Relaxed structures: Mg3ZnZr4Bi4

In Mg3ZnZr4Bi4, every Mg atom was replaced by Ag or Cd. Each began in the structure of Mg3ZnZr4Bi4, and the atoms and the lattice relaxed within its symmetry.

Mg3ZnZr4Bi4 (I4mm), relaxed in BEEF-vdW (VASP):
{"group": "I4mm", "cell": {"a": 6.282, "c": 15.11}, "sites": [["Bi", "2a", 0, 0, 0.0973], ["Bi", "2a", 0, 0, 0.6033], ["Bi", "4b", 0, 0.5, 0.402], ["Mg", "2a", 0, 0, 0.4042], ["Mg", "4b", 0, 0.5, 0.1005], ["Zn", "2a", 0, 0, 0.8807], ["Zr", "8c", 0.249, 0.249, 0.2524]]}

Mg3ZnZr4Bi4 (I4mm), relaxed in r2SCAN+SOC (our DFT code):
{"group": "I4mm", "cell": {"a": 6.217, "c": 14.96}, "sites": [["Bi", "2a", 0, 0, 0.098], ["Bi", "2a", 0, 0, 0.6046], ["Bi", "4b", 0, 0.5, 0.4012], ["Mg", "2a", 0, 0, 0.4087], ["Mg", "4b", 0, 0.5, 0.0964], ["Zn", "2a", 0, 0, 0.8832], ["Zr", "8c", 0.2493, 0.2493, 0.2526]]}

ZnAg3Zr4Bi4 (I4mm), relaxed in PBEsol (our DFT code):
{"group": "I4mm", "cell": {"a": 6.128, "c": 14.484}, "sites": [["Ag", "2a", 0, 0, 0.391], ["Ag", "4b", 0, 0.5, 0.1095], ["Bi", "2a", 0, 0, 0.0915], ["Bi", "2a", 0, 0, 0.5919], ["Bi", "4b", 0, 0.5, 0.4076], ["Zn", "2a", 0, 0, 0.887], ["Zr", "8c", 0.248, 0.248, 0.7511]]}

ZnAg3Zr4Bi4 (I4mm), relaxed in BEEF-vdW (VASP):
{"group": "I4mm", "cell": {"a": 6.338, "c": 14.758}, "sites": [["Ag", "2a", 0, 0, 0.3905], ["Ag", "4b", 0, 0.5, 0.1108], ["Bi", "2a", 0, 0, 0.0967], ["Bi", "2a", 0, 0, 0.5965], ["Bi", "4b", 0, 0.5, 0.4033], ["Zn", "2a", 0, 0, 0.8839], ["Zr", "8c", 0.2483, 0.2483, 0.7511]]}

ZnAg3Zr4Bi4 (I4mm), relaxed in r2SCAN+SOC (our DFT code):
{"group": "I4mm", "cell": {"a": 6.308, "c": 14.361}, "sites": [["Ag", "2a", 0, 0, 0.3911], ["Ag", "4b", 0, 0.5, 0.1096], ["Bi", "2a", 0, 0, 0.0963], ["Bi", "2a", 0, 0, 0.5969], ["Bi", "4b", 0, 0.5, 0.4028], ["Zn", "2a", 0, 0, 0.8874], ["Zr", "8c", 0.2485, 0.2485, 0.7509]]}

ZnAg3Zr4Bi4 (I4mm), relaxed in HSE06 (our DFT code):
{"group": "I4mm", "cell": {"a": 6.408, "c": 14.137}, "sites": [["Ag", "2a", 0, 0, 0.393], ["Ag", "4b", 0, 0.5, 0.1069], ["Bi", "2a", 0, 0, 0.0998], ["Bi", "2a", 0, 0, 0.6046], ["Bi", "4b", 0, 0.5, 0.3974], ["Zn", "2a", 0, 0, 0.8911], ["Zr", "8c", 0.2494, 0.2494, 0.2507]]}

ZnCd3Zr4Bi4 (I4mm), relaxed in PBEsol (our DFT code):
{"group": "I4mm", "cell": {"a": 6.287, "c": 14.478}, "sites": [["Bi", "2a", 0, 0, 0.0949], ["Bi", "2a", 0, 0, 0.6006], ["Bi", "4b", 0, 0.5, 0.402], ["Cd", "2a", 0, 0, 0.3972], ["Cd", "4b", 0, 0.5, 0.1056], ["Zn", "2a", 0, 0, 0.8848], ["Zr", "8c", 0.2494, 0.2494, 0.7518]]}

ZnCd3Zr4Bi4 (I4mm), relaxed in BEEF-vdW (VASP):
{"group": "I4mm", "cell": {"a": 6.44, "c": 14.879}, "sites": [["Bi", "2a", 0, 0, 0.0976], ["Bi", "2a", 0, 0, 0.6025], ["Bi", "4b", 0, 0.5, 0.4005], ["Cd", "2a", 0, 0, 0.3961], ["Cd", "4b", 0, 0.5, 0.1072], ["Zn", "2a", 0, 0, 0.8804], ["Zr", "8c", 0.2496, 0.2496, 0.752]]}

ZnCd3Zr4Bi4 (I4mm), relaxed in r2SCAN+SOC (our DFT code):
{"group": "I4mm", "cell": {"a": 6.388, "c": 14.529}, "sites": [["Bi", "2a", 0, 0, 0.0965], ["Bi", "2a", 0, 0, 0.6022], ["Bi", "4b", 0, 0.5, 0.4005], ["Cd", "2a", 0, 0, 0.3979], ["Cd", "4b", 0, 0.5, 0.1049], ["Zn", "2a", 0, 0, 0.8849], ["Zr", "8c", 0.2494, 0.2494, 0.7519]]}

ZnCd3Zr4Bi4 (I4mm), relaxed in HSE06 (our DFT code):
{"group": "I4mm", "cell": {"a": 6.356, "c": 14.574}, "sites": [["Bi", "2a", 0, 0, 0.0973], ["Bi", "2a", 0, 0, 0.6026], ["Bi", "4b", 0, 0.5, 0.3999], ["Cd", "2a", 0, 0, 0.3993], ["Cd", "4b", 0, 0.5, 0.1033], ["Zn", "2a", 0, 0, 0.8876], ["Zr", "8c", 0.2494, 0.2494, 0.7517]]}

ZnAg3Zr4Bi4 (I4mm), held on the lattice of Mg3ZnZr4Bi4, relaxed in r2SCAN (our DFT code):
{"group": "I4mm", "cell": {"a": 6.22, "c": 14.973}, "sites": [["Ag", "2a", 0, 0, 0.3912], ["Ag", "4b", 0, 0.5, 0.1107], ["Bi", "2a", 0, 0, 0.0964], ["Bi", "2a", 0, 0, 0.5957], ["Bi", "4b", 0, 0.5, 0.4038], ["Zn", "2a", 0, 0, 0.8835], ["Zr", "8c", 0.2482, 0.2482, 0.7511]]}

ZnAg3Zr4Bi4 (I4mm), held on the lattice of Mg3ZnZr4Bi4, relaxed in PBEsol (our DFT code):
{"group": "I4mm", "cell": {"a": 6.166, "c": 14.834}, "sites": [["Ag", "2a", 0, 0, 0.3899], ["Ag", "4b", 0, 0.5, 0.1112], ["Bi", "2a", 0, 0, 0.0934], ["Bi", "2a", 0, 0, 0.5929], ["Bi", "4b", 0, 0.5, 0.4066], ["Zn", "2a", 0, 0, 0.8838], ["Zr", "8c", 0.2482, 0.2482, 0.7511]]}

ZnAg3Zr4Bi4 (I4mm), held on the lattice of Mg3ZnZr4Bi4, relaxed in BEEF-vdW (VASP):
{"group": "I4mm", "cell": {"a": 6.282, "c": 15.11}, "sites": [["Ag", "2a", 0, 0, 0.3901], ["Ag", "4b", 0, 0.5, 0.1117], ["Bi", "2a", 0, 0, 0.0966], ["Bi", "2a", 0, 0, 0.5959], ["Bi", "4b", 0, 0.5, 0.404], ["Zn", "2a", 0, 0, 0.8814], ["Zr", "8c", 0.2483, 0.2483, 0.7512]]}

ZnAg3Zr4Bi4 (I4mm), held on the lattice of Mg3ZnZr4Bi4, relaxed in r2SCAN+SOC (our DFT code):
{"group": "I4mm", "cell": {"a": 6.217, "c": 14.959}, "sites": [["Ag", "2a", 0, 0, 0.3909], ["Ag", "4b", 0, 0.5, 0.1109], ["Bi", "2a", 0, 0, 0.0968], ["Bi", "2a", 0, 0, 0.596], ["Bi", "4b", 0, 0.5, 0.4037], ["Zn", "2a", 0, 0, 0.8831], ["Zr", "8c", 0.2484, 0.2484, 0.7511]]}

ZnAg3Zr4Bi4 (I4mm), held on the lattice of Mg3ZnZr4Bi4, relaxed in HSE06 (our DFT code):
{"group": "I4mm", "cell": {"a": 6.208, "c": 14.891}, "sites": [["Ag", "2a", 0, 0, 0.3939], ["Ag", "4b", 0, 0.5, 0.1079], ["Bi", "2a", 0, 0, 0.0995], ["Bi", "2a", 0, 0, 0.5973], ["Bi", "4b", 0, 0.5, 0.4017], ["Zn", "2a", 0, 0, 0.8867], ["Zr", "8c", 0.2478, 0.2478, 0.7508]]}
